Relaxed structures: CoFe

Biaxial strain was applied to CoFe in the (001) plane. Positive strain is tensile. Indices refer to the conventional cell of the ordered crystal (C2/m). On the hexagonal axes of the simpler crystal in which Co and Fe aren't told apart, (001) is of the type {10-11}. The atoms and the rest of the lattice relaxed, so that the only stress is the imposed one.

CoFe (C2/m), -1.5% biaxial strain in the (001) plane, spin-polarized, relaxed in PBEsol (VASP):
{"group": "C2/m", "cell": {"a": 8.651, "b": 2.389, "c": 4.218, "beta": 117.43}, "sites": [["Co", "4i", 0.1236, 0, 0.7912], ["Fe", "4i", 0.1264, 0.5, 0.2921]]}

CoFe (C2/m), +1.5% biaxial strain in the (001) plane, spin-polarized, relaxed in PBEsol (VASP):
{"group": "C2/m", "cell": {"a": 8.757, "b": 2.461, "c": 4.185, "beta": 117.32}, "sites": [["Co", "4i", 0.124, 0, 0.4548], ["Fe", "4i", 0.1261, 0.5, 0.9573]]}

CoFe (C2/m), +3% biaxial strain in the (001) plane, spin-polarized, relaxed in PBEsol (VASP) (doubtful):
{"group": "C2/m", "cell": {"a": 8.727, "b": 2.498, "c": 4.17, "beta": 116.03}, "sites": [["Co", "4i", 0.1243, 0, 0.4521], ["Fe", "4i", 0.1257, 0.5, 0.9534]]}

CoFe (C2/m), +3% biaxial strain in the (001) plane, other dimensions held, spin-polarized, relaxed in PBEsol (VASP):
{"group": "C2/m", "cell": {"a": 8.883, "b": 2.498, "c": 4.232, "beta": 117.19}, "sites": [["Co", "4i", 0.1245, 0, 0.4539], ["Fe", "4i", 0.1258, 0.5, 0.9555]]}
